Cubic Mg6HfO8 from first principles

Mg6HfO8 was modelled from Mg6GeO8 (Fm-3m) by replacing Ge by Hf.

Method
The geometry is from r2SCAN (our DFT code, 500 eV cutoff) under symmetry constraints. Single-point runs followed with the hybrid HSE06 (VASP). Values from PBEsol (our DFT code) follow a separate relaxation.

Computing times, on virtual CPUs of a shared AMD EPYC server
Method | k-points | One run
r2SCAN (our DFT code) | 5×5×5 | 15 s on 1 CPU
r2SCAN (VASP) | 5×5×5 | not given
PBEsol (our DFT code) | 5×5×5 | 17 s on 1 CPU
TASK (VASP) | 5×5×5 | not given
mBJ (VASP) | 5×5×5 | not given
HSE06 (VASP) | 3×3×3 | not given
DD-RSH-CAM+SOC (our DFT code) | 3×3×3 | 4.5 min on 2 CPUs
HSE06+BSE (VASP) | 5×5×5 | not given
One run is the wall time to compute the 15-atom cell from scratch, at fixed geometry with those k-points, plus any analysis of its bands, orbitals and charges, which differs between methods. One run of DD-RSH-CAM+SOC (our DFT code) leaves out the run for its permittivity. The time of a method with +BSE in its name includes its semilocal bands and screening, but not the run whose gap it borrows.

For the thermal conductivity, force constants were fitted to randomly displaced supercells, with k-meshes of their own, for the phonons' Boltzmann equation with three-phonon, four-phonon and isotope scattering. The crystal is perfect, ordered and at its 0 K volume, and conduction and scattering by electrons are left out. With r2SCAN or PBEsol, half of about 90 measured crystals came within a fifth and nine in ten within a factor of 2, not counting the softest and most anharmonic, for which no value is given. Heat that tunnels between modes is added, by Wigner's formula. A learned potential lacks long-range dipole forces, and is typically 10 to 25% from DFT.

Structure
Cubic, Fm-3m (No. 225), with a = 8.563 Å
O 8c (1/4, 1/4, 1/4), 24e (0, 0, 0.239)
Mg 24d (0, 1/4, 1/4)
Hf 4a (0, 0, 0)

Properties
Method | Band gap (eV) | Formation energy (eV/atom) | Volume per atom (Å³) | Mean lattice thermal conductivity at 300 K (W/(m K))
r2SCAN | 5.29 | −3.019 | 10.47 | 8.9
HSE06 | 6.21 | n/a | n/a | n/a
PBEsol | 4.29 | −2.818 | 10.49 | 8.0

In r2SCAN the gap is indirect; the valence edge is mainly O p; the conduction edge is mainly Mg s and O s. The hybrid DD-RSH-CAM+SOC in our DFT code disagrees on the band gap, giving 8.20 eV. Excitons were added by the Bethe-Salpeter equation (HSE06+BSE, in VASP), on PBEsol bands moved rigidly to the gap of HSE06. The equation's k-mesh and limited bands can put its refractive index 5% off, or 10% near the absorption edge. HSE06's gap is often 1 to 3 eV too narrow in a wide-gap crystal, and about 1 eV in a thin film, which puts the excitons too low by as much, and an index up to 15% too high. In HSE06+BSE, the mean refractive index at 589 nm is 1.86.

Stability
At 0 K, r2SCAN finds no imaginary vibration at the zone centre.